Relaxed structures: BeAg2GeO4

In BeAg2GeO4, every Ge atom was replaced by Si, Sn or Pb. Each began in the structure of BeAg2GeO4, and the atoms and the lattice relaxed within its symmetry.

BeAg2SiO4 (I-4), relaxed in PBEsol:
{"group": "I-4", "cell": {"a": 4.823, "c": 7.557}, "sites": [["Ag", "2a", 0, 0, 0], ["Ag", "2d", 0, 0.5, 0.75], ["Be", "2b", 0, 0, 0.5], ["O", "8g", 0.1229, 0.2497, 0.3753], ["Si", "2c", 0, 0.5, 0.25]]}

BeAg2SnO4 (I-4), relaxed in PBEsol:
{"group": "I-4", "cell": {"a": 4.996, "c": 8.19}, "sites": [["Ag", "2a", 0, 0, 0], ["Ag", "2d", 0, 0.5, 0.75], ["Be", "2b", 0, 0, 0.5], ["O", "8g", 0.1615, 0.2217, 0.3893], ["Sn", "2c", 0, 0.5, 0.25]]}

BeAg2PbO4 (I-4), relaxed in PBEsol:
{"group": "I-4", "cell": {"a": 5.053, "c": 8.343}, "sites": [["Ag", "2a", 0, 0, 0], ["Ag", "2d", 0, 0.5, 0.75], ["Be", "2b", 0, 0, 0.5], ["O", "8g", 0.1784, 0.2091, 0.3944], ["Pb", "2c", 0, 0.5, 0.25]]}

BeAg2SnO4 (I-4), held on the lattice of BeAg2GeO4, relaxed in r2SCAN:
{"group": "I-4", "cell": {"a": 4.955, "c": 7.67}, "sites": [["Ag", "2a", 0, 0, 0], ["Ag", "2d", 0, 0.5, 0.75], ["Be", "2b", 0, 0, 0.5], ["O", "8g", 0.163, 0.2201, 0.3901], ["Sn", "2c", 0, 0.5, 0.25]]}

BeAg2SnO4 (I-4), held on the lattice of BeAg2GeO4, relaxed in PBEsol:
{"group": "I-4", "cell": {"a": 4.911, "c": 7.731}, "sites": [["Ag", "2a", 0, 0, 0], ["Ag", "2d", 0, 0.5, 0.75], ["Be", "2b", 0, 0, 0.5], ["O", "8g", 0.1677, 0.2188, 0.3907], ["Sn", "2c", 0, 0.5, 0.25]]}
